Computed properties of SrMg2In6 (Immm)

The starting structure is a calculated one from the Alexandria database (agm005621520).

Method
The geometry is from r2SCAN (our DFT code, 500 eV cutoff) under symmetry constraints. Values from PBEsol (our DFT code) and the machine-learned potential MACE-MPA-0 follow a separate relaxation.

Computing times, on virtual CPUs of a shared AMD EPYC server
Method | k-points | One run
r2SCAN (our DFT code) | 8×8×8 | 2.3 min on 1 CPU
r2SCAN (VASP) | 8×8×8 | not given
PBEsol (our DFT code) | 8×8×8 | 82 s on 1 CPU
TM (VASP) | 8×8×8 | not given
r2SCAN+SOC (our DFT code) | 8×8×8 | 86 s on 4 CPUs
HSE06 (our DFT code) | 8×8×8 | 48 s on 16 CPUs
MACE-MPA-0 | n/a | under 1 s on 1 CPU
One run is the wall time to compute the 9-atom cell from scratch, at fixed geometry with those k-points, plus any analysis of its bands, orbitals and charges, which differs between methods.

The density of states is a broadened average over interpolated bands, and can be 20% or more from the value at the Fermi level itself.

Structure
data_SrMg2In6
_symmetry_space_group_name_H-M 'Immm'
_symmetry_Int_Tables_number 71
_cell_length_a 4.552
_cell_length_b 8.087
_cell_length_c 13.49
_cell_angle_alpha 90
_cell_angle_beta 90
_cell_angle_gamma 90
loop_
_atom_site_label
_atom_site_fract_x
_atom_site_fract_y
_atom_site_fract_z
Mg1 0 0.5 0.1139
Sr1 0 0 0
In1 0 0.1764 0.5
In2 0 0.3158 0.3056

Properties
Property | r2SCAN | PBEsol | MACE-MPA-0
Formation energy (eV/atom) | −0.244 | −0.165 | −0.145
Volume per atom (Å³) | 27.59 | 26.95 | 28.43
Bulk modulus (GPa) | n/a | 40 | 33
Density of states at E_F (states/eV per atom) | 0.32 | 0.34 | n/a
Shear modulus (GPa) | n/a | 15 | 10
Debye temperature from elasticity (K) | n/a | 182 | 153
Highest phonon at Γ (cm⁻¹) | n/a | 238 | 204

It has no band gap in r2SCAN, and the states at the Fermi level are mainly In p. It has none in HSE06 either.

Stability
At 0 K, PBEsol finds a vibration that is very soft or unstable.